RbLaSi4 (Pmmm)

The starting structure is that of BaSi2 (P6/mmm), with Ba replaced by equal parts of Rb and La in one ordered arrangement.

GPAW relaxed the cell in PBEsol, with GPAW's PBE PAW data sets, plane waves to 500 eV, Gaussian smearing of 0.1 eV. A copy was also relaxed with the machine-learned potential PET-OMat-S.

Computing times, on virtual CPUs of a shared server
Method | k-points | One run
PBEsol (GPAW) | 9×8×4 | 2.6 min on 2 CPUs
r2SCAN (VASP) | 9×8×4 | not given
PET-OMat-S | n/a | under 1 s on 1 CPU
One run is the wall time to compute the 6-atom cell from scratch, at fixed geometry with those k-points, plus any analysis of its bands, orbitals and charges, which differs between methods.

The density of states is a broadened average over interpolated bands, and can be 20% or more from the value at the Fermi level itself.

The crystal is orthorhombic (Pmmm). Its primitive cell in POSCAR format:
RbLaSi4
1.0
3.9188 0 0
0 4.4057 0
0 0 9.0315
Si Rb La
4 1 1
Direct
0.5 0.5 0.8707
0 0.5 0.7302
0 0.5 0.2698
0.5 0.5 0.1293
0.5 0 0.5
0 0 0

At 0 K, PET-OMat-S finds it unstable, with imaginary vibration in a supercell of 48 atoms (down to 47i cm⁻¹).

Property | Method and value
Formation energy (eV/atom) | PBEsol gives −0.242, PET-OMat-S gives −0.216
Volume per atom (Å³) | PBEsol gives 25.99, PET-OMat-S gives 27.44
Bulk modulus (GPa) | PET-OMat-S gives 32
Density of states at E_F (states/eV per atom) | PBEsol gives 0.32

It has no band gap in PBEsol.